In2Ga2Bi2AsSb (C2)

This crystal was built from In4P2AsSb (I-4; itself made from InP by substitution) by making a 1 + 1 superlattice of In and Ga (001) planes, then replacing P by Bi.

Method
VASP relaxed the cell in r2SCAN, with PBE PAW potentials (Ga_d, As, In_d, Sb, Bi_d), a 520 eV cutoff, Gaussian smearing of 0.1 eV. A copy was also relaxed with PBEsol (VASP) and the machine-learned potential PET-OMat-S.

Computing times, on virtual CPUs of a shared Intel Xeon server
Method | k-points | One run
r2SCAN (VASP) | 6×6×6 | 3.5 min on 16 CPUs
PBEsol (VASP) | 6×6×6 | 3.1 min on 4 CPUs
mTASK (VASP) | 6×6×6 | 33 min on 6 CPUs
r2SCAN+rVV10 (VASP) | 6×6×6 | 8.7 min on 4 CPUs
HSE06 (VASP) | 6×6×6 | 94 min on 16 CPUs
PET-OMat-S | n/a | under 1 s on 1 CPU
One run is the wall time to compute the 8-atom cell from scratch, at fixed geometry with those k-points, plus any analysis of its bands, orbitals and charges, which differs between methods. HSE06 (VASP) takes its exact exchange from every second k-point along each axis.

The density of states is a broadened average over interpolated bands, and can be 20% or more from the value at the Fermi level itself.

Properties
Method | Formation energy (eV/atom) | Volume per atom (Å³) | Bulk modulus (GPa) | Density of states at E_F (states/eV per atom)
r2SCAN | −0.156 | 31.75 | n/a | 0.03
PBEsol | −0.032 | 31.35 | n/a | 0.06
PET-OMat-S | −0.059 | 33.17 | 37 | n/a

It has no band gap in r2SCAN.

Stability
At 0 K, PET-OMat-S finds no imaginary vibration in a supercell of 64 atoms.

Structure
The crystal is monoclinic (C2). Its primitive cell in extended XYZ format, in Å:
8
Lattice="6.3237 -0.0105 0 -0.0105 6.3299 0 3.1566 3.1597 6.3447" pbc="T T T"
Bi 6.318 3.154 3.286
Bi 3.157 3.16 6.241
As 6.313 6.319 6.231
Ga 4.818 4.885 4.811
Ga 7.808 7.754 4.811
In 1.706 4.668 1.527
In 4.607 1.651 1.527
Sb 3.151 6.325 3.289